Crystal record: NiAu6Cu5 (Immm)

The starting structure is a calculated one from the Alexandria database (agm006089810).

Our DFT code relaxed the cell in r2SCAN, with our DFT code's soft PAW datasets, plane waves to 500 eV, Gaussian smearing of 0.1 eV. That geometry also served for the hybrid HSE06 (our DFT code). A copy was also relaxed with PBEsol (our DFT code).

Computing times, on virtual CPUs of a shared AMD EPYC server
Method | k-points | One run
r2SCAN (our DFT code) | 8×8×8 | 96 s on 2 CPUs
r2SCAN (VASP) | 8×8×8 | not given
PBEsol (our DFT code) | 8×8×8 | 2.1 min on 1 CPU
r2SCAN (our DFT code, second run) | 8×8×8 | 73 s on 2 CPUs
HSE06 (our DFT code) | 8×8×8 | 77 s on 16 CPUs
HSE03 (our DFT code) | 8×8×8 | 75 s on 16 CPUs
One run is the wall time to compute the 12-atom cell from scratch, at fixed geometry with those k-points, plus any analysis of its bands, orbitals and charges, which differs between methods.

The properties listed below are for a state with no moment on Ni. HSE06 tends to make a metal's bands too wide and its moments too large, so a GGA is often nearer to measurement. The density of states is a broadened average over interpolated bands, and can be 20% or more from the value at the Fermi level itself.

The crystal is orthorhombic (Immm). Its primitive cell in fractional coordinates:
a, b, c = 4.055, 7.034, 7.299 Å; α, β, γ = 118.81°, 106.13°, 90°
Ni 0 0 0
Cu 0 0.5 0
Cu 0.6655 0.6655 0.3311
Cu 0.3345 0.3345 0.6689
Cu 0.3338 0.8338 0.6676
Cu 0.6662 0.1662 0.3324
Au 0.5 0.7529 0
Au 0.5 0.2471 0
Au 0.8338 0.0823 0.6675
Au 0.1662 0.9177 0.3325
Au 0.8338 0.5852 0.6675
Au 0.1662 0.4148 0.3325

Formation energy (eV/atom): r2SCAN gives −0.027, PBEsol gives −0.034
Volume per atom (Å³): r2SCAN gives 14.42, PBEsol gives 14.11
Bulk modulus (GPa): PBEsol gives 176
Density of states within 0.4 eV of E_F (states/eV per atom): r2SCAN gives 0.38, HSE06 gives 0.27, PBEsol gives 0.40
Shear modulus (GPa): PBEsol gives 39
Debye temperature from elasticity (K): PBEsol gives 221

It has no band gap in r2SCAN. It has none in HSE06 or HSE03 either. The force field EAM disagrees on the bulk modulus, giving 123 GPa.

At 0 K, PBEsol finds no imaginary vibration at the zone centre, though the machine-learned potential PET-OMat-S finds a vibration that is very soft or unstable.